Relaxed structures: Ce3In

In Ce3In, every In atom was replaced by Ga, Sn or Tl. Each began in the structure of Ce3In, and the atoms and the lattice relaxed within its symmetry.

Ce3Ga (Pm-3m), spin-polarized, unstable to distortion according to a learned potential, relaxed in PBEsol (VASP):
{"group": "Pm-3m", "cell": {"a": 4.527}, "sites": [["Ce", "3c", 0, 0.5, 0.5], ["Ga", "1a", 0, 0, 0]]}

Ce3Sn (Pm-3m), spin-polarized, unstable to distortion according to a learned potential, relaxed in PBEsol (VASP):
{"group": "Pm-3m", "cell": {"a": 4.682}, "sites": [["Ce", "3c", 0, 0.5, 0.5], ["Sn", "1a", 0, 0, 0]]}

Ce3Tl (Pm-3m), spin-polarized, unstable to distortion according to a learned potential, relaxed in PBEsol (VASP):
{"group": "Pm-3m", "cell": {"a": 4.71}, "sites": [["Ce", "3c", 0, 0.5, 0.5], ["Tl", "1a", 0, 0, 0]]}
